Relaxed structures: ZnIn2

Films of ZnIn2 with (101) faces were cut to different thicknesses. Each has the bulk's composition, and bare surfaces. The in-plane lattice was held at the bulk's, and all atoms relaxed.

ZnIn2 (I4/mcm), relaxed in PBE (VASP):
{"group": "I4/mcm", "cell": {"a": 7.064, "c": 5.598}, "sites": [["In", "8h", 0.1563, 0.3437, 0], ["Zn", "4a", 0, 0, 0.25]]}

The (101) surface of ZnIn2 (I4/mcm), 4.3 Å film, relaxed in PBE (VASP):
6
Lattice="5.7242 -0.0543 0 -1.3134 5.5717 0 0 0 15.9611" pbc="T T F"
In 3.39 3.795 6.362
Zn 0.455 4.082 7.034
In 0.39 1.089 7.344
In 3.376 0.422 8.618
Zn 1.998 3 8.927
In 4.787 3.233 9.599

The (101) surface of ZnIn2 (I4/mcm), 6.5 Å film, relaxed in PBE (VASP):
9
Lattice="5.7242 -0.0543 0 -1.3134 5.5717 0 0 0 18.112" pbc="T T F"
In 3.398 3.368 6.409
Zn 0.471 3.977 6.941
In 0.45 1.023 7.209
In 3.38 0.453 8.486
Zn 1.86 3.032 9.056
In 4.734 3.892 9.626
In 0.211 1.214 10.903
Zn 3.088 1.885 11.171
In 1.85 4.606 11.703

The (101) surface of ZnIn2 (I4/mcm), 8.6 Å film, relaxed in PBE (VASP):
12
Lattice="5.7242 -0.0543 0 -1.3134 5.5717 0 0 0 20.2629" pbc="T T F"
In 3.3 3.884 6.441
Zn 0.44 4.221 6.91
In 0.388 1.343 7.223
In 3.309 0.597 8.536
Zn 1.838 3.174 9.081
In 4.666 3.868 9.495
In 0.327 1.184 10.767
Zn 3.155 1.877 11.182
In 1.684 4.455 11.727
In 4.606 3.709 13.04
Zn 4.553 0.83 13.353
In 1.693 1.168 13.822

The (101) surface of ZnIn2 (I4/mcm), 10.8 Å film, relaxed in PBE (VASP):
15
Lattice="5.7242 -0.0543 0 -1.3134 5.5717 0 0 0 22.4139" pbc="T T F"
In 3.254 3.64 6.471
Zn 0.425 4.149 6.961
In 0.362 1.21 7.165
In 3.319 0.544 8.512
Zn 1.765 3.057 9.139
In 4.601 3.781 9.485
In 0.217 1.106 10.768
Zn 3.04 1.904 11.207
In 1.57 4.546 11.646
In 4.528 3.84 12.929
Zn 4.446 0.914 13.275
In 1.652 1.876 13.902
In 1.64 4.71 15.249
Zn -1.231 5.473 15.453
In 4.687 2.495 15.943
